Relaxed structures: Zn3S2Te

Biaxial strain was applied to Zn3S2Te in the (0001) plane. Positive strain is tensile. Indices refer to the conventional cell of the ordered crystal (P3m1). On the cubic axes of the simpler crystal in which S and Te aren't told apart, (0001) is of the type {111}. The atoms and the rest of the lattice relaxed, so that the only stress is the imposed one.

Zn3S2Te (P3m1), -2% biaxial strain in the (0001) plane, relaxed in LDA (VASP):
{"group": "P3m1", "cell": {"a": 3.84, "c": 9.746}, "sites": [["S", "1b", "1/3", "2/3", 0.9042], ["S", "1c", "2/3", "1/3", 0.5947], ["Te", "1a", 0, 0, 0.2434], ["Zn", "1a", 0, 0, 0.9781], ["Zn", "1b", "1/3", "2/3", 0.6678], ["Zn", "1c", "2/3", "1/3", 0.3618]]}

Zn3S2Te (P3m1), -1% biaxial strain in the (0001) plane, relaxed in LDA (VASP):
{"group": "P3m1", "cell": {"a": 3.879, "c": 9.682}, "sites": [["S", "1b", "1/3", "2/3", 0.9051], ["S", "1c", "2/3", "1/3", 0.5956], ["Te", "1a", 0, 0, 0.2446], ["Zn", "1a", 0, 0, 0.9771], ["Zn", "1b", "1/3", "2/3", 0.6669], ["Zn", "1c", "2/3", "1/3", 0.3607]]}

Zn3S2Te (P3m1), +1% biaxial strain in the (0001) plane, relaxed in LDA (VASP):
{"group": "P3m1", "cell": {"a": 3.958, "c": 9.561}, "sites": [["S", "1b", "1/3", "2/3", 0.9067], ["S", "1c", "2/3", "1/3", 0.597], ["Te", "1a", 0, 0, 0.2469], ["Zn", "1a", 0, 0, 0.9757], ["Zn", "1b", "1/3", "2/3", 0.6654], ["Zn", "1c", "2/3", "1/3", 0.3583]]}

Zn3S2Te (P3m1), +2% biaxial strain in the (0001) plane, relaxed in LDA (VASP):
{"group": "P3m1", "cell": {"a": 3.997, "c": 9.503}, "sites": [["S", "1b", "1/3", "2/3", 0.9075], ["S", "1c", "2/3", "1/3", 0.5976], ["Te", "1a", 0, 0, 0.248], ["Zn", "1a", 0, 0, 0.9751], ["Zn", "1b", "1/3", "2/3", 0.6647], ["Zn", "1c", "2/3", "1/3", 0.3572]]}

Zn3S2Te (P3m1), +2% biaxial strain in the (0001) plane, other dimensions held, relaxed in LDA (VASP):
{"group": "P3m1", "cell": {"a": 3.997, "c": 9.621}, "sites": [["S", "1b", "1/3", "2/3", 0.9066], ["S", "1c", "2/3", "1/3", 0.5965], ["Te", "1a", 0, 0, 0.2476], ["Zn", "1a", 0, 0, 0.9761], ["Zn", "1b", "1/3", "2/3", 0.6655], ["Zn", "1c", "2/3", "1/3", 0.3577]]}
